Relaxed structures: Mo6IrCu

In Mo6IrCu, every Ir atom was replaced by Co, Ru or Rh. Each began in the structure of Mo6IrCu, and the atoms and the lattice relaxed within its symmetry.

Mo6IrCu (Pm-3), relaxed in PBEsol:
{"group": "Pm-3", "cell": {"a": 4.903}, "sites": [["Cu", "1a", 0, 0, 0], ["Ir", "1b", 0.5, 0.5, 0.5], ["Mo", "6f", 0, 0.5, 0.2482]]}

Mo6CoCu (Pm-3), spin-polarized, relaxed in PBEsol:
{"group": "Pm-3", "cell": {"a": 4.844}, "sites": [["Co", "1b", 0.5, 0.5, 0.5], ["Cu", "1a", 0, 0, 0], ["Mo", "6f", 0, 0.5, 0.252]]}
